Crystal record: Tl2PbSnICl5 (Pmmm)

This crystal was derived from Cs2PbSnBr6 (P4/mmm; itself made from CsPbBr3 by substitution) by replacing Br by Cl, then replacing 16.7% of the Cl by I in an ordered pattern, then replacing Cs by Tl.

Method
We optimised the atoms and lattice with plane-wave PBE in VASP, keeping the symmetry. We then ran the hybrid HSE06 (VASP) on the result. For comparison we relaxed it with the machine-learned potential PET-MAD-S 1.6+D3(BJ).

Computing times, on virtual CPUs of a shared server
Method | k-points | One run
PBE (VASP) | 4×4×2 | not given
rSCAN (GPAW) | 4×4×2 | 11 min on 2 CPUs
HSE06 (VASP) | 2×2×1 | not given
PET-MAD-S 1.6+D3(BJ) | n/a | under 1 s on 1 CPU
One run is the wall time to compute the 10-atom cell from scratch, at fixed geometry with those k-points, plus any analysis of its bands, orbitals and charges, which differs between methods.

A machine-learned potential finds that this structure, once disturbed, distorts and gains at least 88 meV per atom. Spin-orbit coupling is left out of the properties listed below, though the crystal holds I, Pb and Tl. The formation energy's elemental references include the I2 molecule.

Structure
The crystal is orthorhombic (Pmmm). Its primitive cell in extended XYZ format, in Å:
10
Lattice="0 -3.9565 3.9565 0 4.3469 4.3469 -11.184 0 0" pbc="T T T"
I 0 -1.978 1.978
Cl 0 2.173 2.173
Cl -8.324 0.195 4.152
Cl -5.592 -1.978 1.978
Cl -5.592 2.173 2.173
Cl -2.86 0.195 4.152
Sn -5.592 0.195 4.152
Tl -8.162 0 0
Tl -3.022 0 0
Pb 0 0.195 4.152

Stability
At 0 K, PET-MAD-S 1.6+D3(BJ) finds it unstable, with imaginary vibration at the zone centre (down to 98i cm⁻¹).

Properties
Method | Band gap (eV) | Formation energy (eV/atom) | Volume per atom (Å³) | Harmonic-mean electron mass (m_e)
PBE | 1.05 | −0.935 | 38.47 | 0.258
HSE06 | 1.75 | n/a | n/a | n/a
PET-MAD-S 1.6+D3(BJ) | n/a | −1.106 | 36.05 | n/a

In PBE the gap is direct; the valence edge is mainly Cl p and Sn s; the conduction edge is mainly Sn p.